Relaxed structures: Bi2Se3

Films of Bi2Se3 with (100) faces were cut to different thicknesses. Each has the bulk's composition, and bare surfaces. The in-plane lattice was held at the bulk's, and all atoms relaxed.

The (100) surface of Bi2Se3 (Pnma), 5.8 Å film, relaxed in PBE (GPAW):
10
Lattice="4.1568 0 0 0 11.6 0 0 0 18.1349" pbc="T T F"
Se 1.039 3.599 6.302
Se 3.118 0.387 7.345
Bi 3.118 5.247 7.339
Se 1.039 7.499 8.363
Bi 1.039 1.8 8.591
Bi 3.118 9.8 9.543
Se 3.118 4.101 9.772
Bi 1.039 6.353 10.796
Se 1.039 11.213 10.79
Se 3.118 8.001 11.833

The (100) surface of Bi2Se3 (Pnma), 11.7 Å film, relaxed in PBE (GPAW):
20
Lattice="4.1568 0 0 0 11.6 0 0 0 23.9626" pbc="T T F"
Se 1.039 3.636 6.072
Se 3.118 0.474 7.071
Bi 3.118 5.297 7.067
Se 1.039 7.452 8.193
Bi 1.039 1.823 8.35
Bi 3.118 9.649 9.166
Se 3.118 4.2 9.524
Se 1.039 11.122 10.416
Bi 1.039 6.264 10.667
Se 3.118 8.083 11.511
Se 1.039 2.283 12.452
Bi 3.118 0.464 13.295
Se 3.118 5.322 13.546
Se 1.039 10 14.439
Bi 1.039 3.849 14.796
Bi 3.118 7.623 15.612
Se 3.118 1.652 15.77
Se 1.039 6.274 16.891
Bi 1.039 11.098 16.895
Se 3.118 9.436 17.891

The (100) surface of Bi2Se3 (Pnma), 17.5 Å film, relaxed in PBE (GPAW):
30
Lattice="4.1568 0 0 0 11.6 0 0 0 29.7902" pbc="T T F"
Se 1.039 3.578 5.734
Se 3.118 0.399 6.731
Bi 3.118 5.236 6.739
Se 1.039 7.387 7.871
Bi 1.039 1.755 8.001
Bi 3.118 9.6 8.858
Se 3.118 4.13 9.191
Se 1.039 11.075 10.095
Bi 1.039 6.196 10.337
Se 3.118 8.01 11.193
Se 1.039 2.244 12.22
Bi 3.118 0.444 13.045
Se 3.118 5.256 13.278
Se 1.039 10.018 14.26
Bi 1.039 3.841 14.563
Bi 3.118 7.759 15.227
Se 3.118 1.582 15.53
Se 1.039 6.344 16.512
Bi 1.039 11.156 16.745
Se 3.118 9.356 17.57
Se 1.039 3.59 18.598
Bi 3.118 5.404 19.453
Se 3.118 0.525 19.695
Se 1.039 7.47 20.6
Bi 1.039 2 20.932
Bi 3.118 9.845 21.789
Se 3.118 4.213 21.919
Bi 1.039 6.364 23.052
Se 1.039 11.201 23.059
Se 3.118 8.022 24.057
